Relaxed structures: CsCl

In CsCl, every Cl atom was replaced by F, Br or I. Each began in the structure of CsCl, and the atoms and the lattice relaxed within its symmetry.

CsCl (Fm-3m), relaxed in PBE+D3(BJ) (Quantum ESPRESSO):
{"group": "Fm-3m", "cell": {"a": 6.969}, "sites": [["Cl", "4b", 0, 0, 0.5], ["Cs", "4a", 0, 0, 0]]}

CsCl (Fm-3m), relaxed in PBE+D3 (CP2K):
{"group": "Fm-3m", "cell": {"a": 7.146}, "sites": [["Cl", "4b", 0, 0, 0.5], ["Cs", "4a", 0, 0, 0]]}

CsF (Fm-3m), relaxed in PBE+D3(BJ) (Quantum ESPRESSO):
{"group": "Fm-3m", "cell": {"a": 6.043}, "sites": [["Cs", "4a", 0, 0, 0], ["F", "4b", 0, 0, 0.5]]}

CsBr (Fm-3m), relaxed in PBE+D3(BJ) (Quantum ESPRESSO):
{"group": "Fm-3m", "cell": {"a": 7.265}, "sites": [["Br", "4b", 0, 0, 0.5], ["Cs", "4a", 0, 0, 0]]}

CsBr (Fm-3m), relaxed in PBE+D3 (CP2K):
{"group": "Fm-3m", "cell": {"a": 7.476}, "sites": [["Br", "4b", 0, 0, 0.5], ["Cs", "4a", 0, 0, 0]]}

CsI (Fm-3m), relaxed in PBE+D3(BJ) (Quantum ESPRESSO):
{"group": "Fm-3m", "cell": {"a": 7.699}, "sites": [["Cs", "4a", 0, 0, 0], ["I", "4b", 0, 0, 0.5]]}

CsI (Fm-3m), relaxed in PBE+D3 (CP2K):
{"group": "Fm-3m", "cell": {"a": 7.901}, "sites": [["Cs", "4a", 0, 0, 0], ["I", "4b", 0, 0, 0.5]]}

CsBr (Fm-3m), held on the lattice of CsCl, relaxed in PBE+D3(BJ) (Quantum ESPRESSO):
{"group": "Fm-3m", "cell": {"a": 6.969}, "sites": [["Br", "4b", 0, 0, 0.5], ["Cs", "4a", 0, 0, 0]]}

CsBr (Fm-3m), held on the lattice of CsCl, relaxed in PBE+D3 (CP2K):
{"group": "Fm-3m", "cell": {"a": 7.147}, "sites": [["Br", "4b", 0, 0, 0.5], ["Cs", "4a", 0, 0, 0]]}
